Relaxed structures: NaZnO4

A uniaxial stress strained NaZnO4 along [010]. Positive strain is tensile. Indices refer to the conventional cell of the ordered crystal (P2/m). The atoms and the rest of the lattice relaxed, so that the only stress is the imposed one.

NaZnO4 (P2/m), -0.75% uniaxial strain along [010], relaxed in PBEsol (VASP):
{"group": "P2/m", "cell": {"a": 3.961, "b": 3.143, "c": 5.144, "beta": 92.24}, "sites": [["Na", "1a", 0, 0, 0], ["O", "2m", 0.16, 0, 0.4372], ["O", "2n", 0.3856, 0.5, 0.8957], ["Zn", "1h", 0.5, 0.5, 0.5]]}

NaZnO4 (P2/m), +0.75% uniaxial strain along [010], relaxed in PBEsol (VASP):
{"group": "P2/m", "cell": {"a": 3.942, "b": 3.191, "c": 5.121, "beta": 92.07}, "sites": [["Na", "1a", 0, 0, 0], ["O", "2m", 0.1622, 0, 0.4387], ["O", "2n", 0.384, 0.5, 0.896], ["Zn", "1h", 0.5, 0.5, 0.5]]}

NaZnO4 (P2/m), +1.5% uniaxial strain along [010], relaxed in PBEsol (VASP):
{"group": "P2/m", "cell": {"a": 3.933, "b": 3.214, "c": 5.11, "beta": 91.98}, "sites": [["Na", "1a", 0, 0, 0], ["O", "2m", 0.1633, 0, 0.4394], ["O", "2n", 0.3832, 0.5, 0.8962], ["Zn", "1h", 0.5, 0.5, 0.5]]}

NaZnO4 (P2/m), +1.5% uniaxial strain along [010], other dimensions held, relaxed in PBEsol (VASP):
{"group": "P2/m", "cell": {"a": 3.952, "b": 3.214, "c": 5.132, "beta": 92.16}, "sites": [["Na", "1a", 0, 0, 0], ["O", "2m", 0.1626, 0, 0.4397], ["O", "2n", 0.384, 0.5, 0.8962], ["Zn", "1h", 0.5, 0.5, 0.5]]}
